Relaxed structures: BaCu

One point defect at a time was put into BaCu: Cu vacancy; Ba vacancy; O interstitial. The perfect cell has 28 atoms. Its lattice was held, and the atoms relaxed.

BaCu (R-3m), relaxed in r2SCAN:
{"group": "R-3m", "cell": {"a": 4.461, "c": 25.003}, "sites": [["Ba", "6c", 0, 0, 0.0828], ["Cu", "6c", 0, 0, 0.3332]]}

BaCu (R-3m), relaxed in PBEsol:
{"group": "R-3m", "cell": {"a": 4.375, "c": 24.247}, "sites": [["Ba", "6c", 0, 0, 0.0838], ["Cu", "6c", 0, 0, 0.3332]]}

A neutral Cu vacancy in BaCu (R-3m), 28-atom cell, relaxed in r2SCAN:
{"group": "R3", "cell": {"a": 11.803, "c": 25.003}, "sites": [["Ba", "3a", 0, 0, 0.0827], ["Ba", "3a", 0, 0, 0.9164], ["Ba", "9b", 0.047, 0.2359, 0.7475], ["Ba", "9b", 0.0476, 0.2364, 0.5856], ["Ba", "9b", 0.1452, 0.7173, 0.9164], ["Ba", "9b", 0.1456, 0.7165, 0.084], ["Cu", "3a", 0, 0, 0.3331], ["Cu", "9b", 0.0454, 0.2361, 0.3334], ["Cu", "9b", 0.0465, 0.2381, 0.9999], ["Cu", "9b", 0.126, 0.718, 0.3333], ["Cu", "9b", 0.1454, 0.7137, 0.6668]]}

A neutral Cu vacancy in BaCu (R-3m), 28-atom cell, relaxed in PBEsol:
{"group": "R3", "cell": {"a": 11.576, "c": 24.247}, "sites": [["Ba", "3a", 0, 0, 0.0846], ["Ba", "3a", 0, 0, 0.9159], ["Ba", "9b", 0.0487, 0.8111, 0.5819], ["Ba", "9b", 0.0493, 0.8106, 0.7512], ["Ba", "9b", 0.1443, 0.4302, 0.0825], ["Ba", "9b", 0.1444, 0.4306, 0.9177], ["Cu", "3a", 0, 0, 0.667], ["Cu", "9b", 0.0477, 0.8121, 0.9998], ["Cu", "9b", 0.0505, 0.7971, 0.3334], ["Cu", "9b", 0.142, 0.4301, 0.3333], ["Cu", "9b", 0.1423, 0.4286, 0.6667]]}

A neutral Ba vacancy in BaCu (R-3m), 28-atom cell, relaxed in r2SCAN:
{"group": "R3", "cell": {"a": 11.803, "c": 25.003}, "sites": [["Ba", "3a", 0, 0, 0.0821], ["Ba", "9b", 0.0485, 0.2395, 0.7486], ["Ba", "9b", 0.0515, 0.2439, 0.5846], ["Ba", "9b", 0.1403, 0.7177, 0.9175], ["Ba", "9b", 0.145, 0.7171, 0.0817], ["Cu", "3a", 0, 0, 0.331], ["Cu", "3a", 0, 0, 0.666], ["Cu", "9b", 0.047, 0.2359, 0.0018], ["Cu", "9b", 0.0477, 0.2387, 0.3322], ["Cu", "9b", 0.1426, 0.7139, 0.3329], ["Cu", "9b", 0.1441, 0.7141, 0.6689]]}

A neutral Ba vacancy in BaCu (R-3m), 28-atom cell, relaxed in PBEsol:
{"group": "R3", "cell": {"a": 11.576, "c": 24.247}, "sites": [["Ba", "3a", 0, 0, 0.9162], ["Ba", "9b", 0.0499, 0.811, 0.5836], ["Ba", "9b", 0.0505, 0.8074, 0.7502], ["Ba", "9b", 0.141, 0.4233, 0.0834], ["Ba", "9b", 0.1427, 0.4277, 0.9169], ["Cu", "3a", 0, 0, 0.3344], ["Cu", "3a", 0, 0, 0.6687], ["Cu", "9b", 0.047, 0.809, 0.3339], ["Cu", "9b", 0.0474, 0.8109, 0.9981], ["Cu", "9b", 0.1419, 0.428, 0.3343], ["Cu", "9b", 0.1446, 0.4309, 0.6651]]}

A neutral O interstitial in BaCu (R-3m), 28-atom cell, relaxed in r2SCAN:
{"group": "R3", "cell": {"a": 11.803, "c": 25.003}, "sites": [["Ba", "3a", 0, 0, 0.072], ["Ba", "3a", 0, 0, 0.8953], ["Ba", "9b", 0.044, 0.2148, 0.7504], ["Ba", "9b", 0.046, 0.2358, 0.5791], ["Ba", "9b", 0.145, 0.7129, 0.9125], ["Ba", "9b", 0.146, 0.7204, 0.0759], ["Cu", "3a", 0, 0, 0.3292], ["Cu", "3a", 0, 0, 0.6558], ["Cu", "9b", 0.0453, 0.2361, 0.9913], ["Cu", "9b", 0.0495, 0.2417, 0.3286], ["Cu", "9b", 0.1403, 0.7128, 0.3265], ["Cu", "9b", 0.1431, 0.7136, 0.6583], ["O", "3a", 0, 0, 0.7928]]}

A neutral O interstitial in BaCu (R-3m), 28-atom cell, relaxed in PBEsol:
{"group": "R3", "cell": {"a": 11.576, "c": 24.247}, "sites": [["Ba", "3a", 0, 0, 0.1022], ["Ba", "3a", 0, 0, 0.9254], ["Ba", "9b", 0.0468, 0.8113, 0.7557], ["Ba", "9b", 0.0521, 0.8119, 0.5898], ["Ba", "9b", 0.143, 0.43, 0.0896], ["Ba", "9b", 0.1607, 0.45, 0.9161], ["Cu", "3a", 0, 0, 0.3449], ["Cu", "3a", 0, 0, 0.6715], ["Cu", "9b", 0.0463, 0.8079, 0.3406], ["Cu", "9b", 0.0471, 0.8096, 0.0075], ["Cu", "9b", 0.1416, 0.4257, 0.3385], ["Cu", "9b", 0.1421, 0.4297, 0.6745], ["O", "3a", 0, 0, 0.206]]}
